Relaxed structures: PdSi

The crystal structure of PdSi was changed from P213 to CsCl type, rocksalt, NiAs type or zinc blende. The composition was held, and the atoms and the lattice relaxed within each structure's symmetry.

PdSi (P213), relaxed in PW91 (SIESTA):
{"group": "P2_13", "cell": {"a": 4.905}, "sites": [["Pd", "4a", 0.0893, 0.9107, 0.4107], ["Si", "4a", 0.093, 0.407, 0.593]]}

PdSi (Pm-3m), unstable to distortion according to a learned potential, relaxed in PBE (GPAW):
{"group": "Pm-3m", "cell": {"a": 3.068}, "sites": [["Pd", "1a", 0, 0, 0], ["Si", "1b", 0.5, 0.5, 0.5]]}

PdSi (Pm-3m), unstable to distortion according to a learned potential, relaxed in PW91 (SIESTA):
{"group": "Pm-3m", "cell": {"a": 3.083}, "sites": [["Pd", "1a", 0, 0, 0], ["Si", "1b", 0.5, 0.5, 0.5]]}

PdSi (Fm-3m), unstable to distortion according to a learned potential, relaxed in PBE (GPAW):
{"group": "Fm-3m", "cell": {"a": 5.062}, "sites": [["Pd", "4a", 0, 0, 0], ["Si", "4b", 0, 0, 0.5]]}

PdSi (Fm-3m), unstable to distortion according to a learned potential, relaxed in LDA (VASP):
{"group": "Fm-3m", "cell": {"a": 4.967}, "sites": [["Pd", "4a", 0, 0, 0], ["Si", "4b", 0, 0, 0.5]]}

PdSi (Fm-3m), unstable to distortion according to a learned potential, relaxed in r2SCAN (VASP):
{"group": "Fm-3m", "cell": {"a": 5.032}, "sites": [["Pd", "4a", 0, 0, 0], ["Si", "4b", 0, 0, 0.5]]}

PdSi (Fm-3m), unstable to distortion according to a learned potential, relaxed in PW91 (SIESTA):
{"group": "Fm-3m", "cell": {"a": 5.077}, "sites": [["Pd", "4a", 0, 0, 0], ["Si", "4b", 0, 0, 0.5]]}

PdSi (P63/mmc), unstable to distortion according to a learned potential, relaxed in PBE (GPAW):
{"group": "P6_3/mmc", "cell": {"a": 3.634, "c": 5.574}, "sites": [["Pd", "2a", 0, 0, 0], ["Si", "2c", "1/3", "2/3", 0.25]]}

PdSi (P63/mmc), unstable to distortion according to a learned potential, relaxed in LDA (VASP):
{"group": "P6_3/mmc", "cell": {"a": 3.625, "c": 5.32}, "sites": [["Pd", "2a", 0, 0, 0], ["Si", "2c", "1/3", "2/3", 0.25]]}

PdSi (P63/mmc), unstable to distortion according to a learned potential, relaxed in r2SCAN (VASP):
{"group": "P6_3/mmc", "cell": {"a": 3.62, "c": 5.508}, "sites": [["Pd", "2a", 0, 0, 0], ["Si", "2c", "1/3", "2/3", 0.25]]}

PdSi (P63/mmc), unstable to distortion according to a learned potential, relaxed in PW91 (SIESTA):
{"group": "P6_3/mmc", "cell": {"a": 3.599, "c": 5.731}, "sites": [["Pd", "2a", 0, 0, 0], ["Si", "2c", "1/3", "2/3", 0.25]]}

PdSi (F-43m), unstable to distortion according to a learned potential, relaxed in PBE (GPAW):
{"group": "F-43m", "cell": {"a": 5.455}, "sites": [["Pd", "4a", 0, 0, 0], ["Si", "4d", 0.25, 0.25, 0.75]]}

PdSi (F-43m), unstable to distortion according to a learned potential, relaxed in LDA (VASP):
{"group": "F-43m", "cell": {"a": 5.35}, "sites": [["Pd", "4a", 0, 0, 0], ["Si", "4d", 0.25, 0.25, 0.75]]}

PdSi (F-43m), unstable to distortion according to a learned potential, relaxed in PW91 (SIESTA):
{"group": "F-43m", "cell": {"a": 5.469}, "sites": [["Pd", "4a", 0, 0, 0], ["Si", "4d", 0.25, 0.25, 0.75]]}
